Relaxed structures: Cd2SeTe

The Se and Te atoms of Cd2SeTe were arranged in different patterns on the sites that they share. All patterns used one cell of 16 atoms with 8 of these sites, and the atoms and the lattice relaxed.

Cd2SeTe (Ima2), relaxed in r2SCAN (VASP):
{"group": "Ima2", "cell": {"a": 8.975, "b": 8.976, "c": 12.71}, "sites": [["Cd", "4b", 0.25, 0.0072, 0.7459], ["Cd", "4b", 0.25, 0.0106, 0.2563], ["Cd", "8c", 0.0086, 0.2399, 0.5009], ["Se", "4a", 0, 0, 0.6266], ["Se", "4b", 0.25, 0.2469, 0.8762], ["Te", "4a", 0, 0, 0.125], ["Te", "4b", 0.25, 0.749, 0.3759]]}

Cd2SeTe (Ima2), relaxed in PBEsol (VASP):
{"group": "Ima2", "cell": {"a": 8.897, "b": 8.898, "c": 12.594}, "sites": [["Cd", "4b", 0.25, 0.007, 0.7459], ["Cd", "4b", 0.25, 0.0105, 0.2563], ["Cd", "8c", 0.0085, 0.24, 0.5009], ["Se", "4a", 0, 0, 0.6267], ["Se", "4b", 0.25, 0.2467, 0.8762], ["Te", "4a", 0, 0, 0.1249], ["Te", "4b", 0.25, 0.749, 0.3759]]}

Cd2SeTe (F-43m), relaxed in r2SCAN (VASP):
{"group": "F-43m", "cell": {"a": 12.7}, "sites": [["Cd", "4c", 0.25, 0.25, 0.25], ["Cd", "4d", 0.25, 0.25, 0.75], ["Cd", "24f", 0, 0, 0.2602], ["Se", "16e", 0.1257, 0.1257, 0.3743], ["Te", "16e", 0.1238, 0.1238, 0.8762]]}

Cd2SeTe (F-43m), relaxed in PBEsol (VASP):
{"group": "F-43m", "cell": {"a": 12.588}, "sites": [["Cd", "4a", 0, 0, 0], ["Cd", "4b", 0, 0, 0.5], ["Cd", "24g", 0.0101, 0.25, 0.75], ["Se", "16e", 0.1243, 0.1243, 0.6243], ["Te", "16e", 0.1262, 0.1262, 0.1262]]}
